Crystal record: WSnTeSe3 (C2/m)

This crystal was modelled from WSnTe4 (Imma; itself made from SnS2 by substitution) by replacing 75% of the Te by Se in an ordered pattern.

The geometry is from r2SCAN (VASP, 450 eV cutoff) under symmetry constraints. Single-point runs followed with LDA (VASP). Values from PBEsol (GPAW) and the machine-learned potential PET-OMAD-S follow a separate relaxation.

Computing times, on virtual CPUs of a shared Intel Xeon server
Method | k-points | One run
r2SCAN (VASP) | 6×6×6 | not given
PBEsol (GPAW) | 6×6×6 | 6.4 min on 8 CPUs
LDA (VASP) | 6×6×6 | not given
PET-OMAD-S | n/a | under 1 s on 1 CPU
One run is the wall time to compute the 12-atom cell from scratch, at fixed geometry with those k-points, plus any analysis of its bands, orbitals and charges, which differs between methods.

A machine-learned potential finds that this structure, once disturbed, distorts and gains at least 15 meV per atom. The density of states is a broadened average over interpolated bands, and can be 20% or more from the value at the Fermi level itself.

Formation energy (eV/atom): r2SCAN gives −0.261, PBEsol gives −0.228, PET-OMAD-S gives −0.214
Volume per atom (Å³): r2SCAN gives 28.29, PBEsol gives 27.20, PET-OMAD-S gives 27.01
Bulk modulus (GPa): PET-OMAD-S gives 27
Density of states within 0.4 eV of E_F (states/eV per atom): r2SCAN gives 0.42, PBEsol gives 0.44, LDA gives 0.47

It has no band gap in r2SCAN, and the states at the Fermi level are mainly W d and Se p.

At 0 K, PET-OMAD-S finds it unstable, with imaginary vibration at the zone centre (down to 92i cm⁻¹).

The crystal is monoclinic (C2/m). Its primitive cell in extended XYZ format, in Å:
12
Lattice="-3.3863 4.2708 5.5986 3.6246 -4.2708 5.7437 3.3863 4.2708 -5.5986" pbc="T T T"
Sn 0.119 0 5.671
Sn 3.505 0 0.073
Te 1.4 2.135 -0.093
Te 2.224 2.135 5.837
Se 0.055 4.549 2.903
Se 1.95 -2.135 5.378
Se 3.442 3.992 -2.696
Se 3.569 -0.278 2.841
Se 1.675 6.406 0.366
Se 0.183 0.278 8.439
W 1.812 -2.135 2.872
W 1.693 2.135 -2.799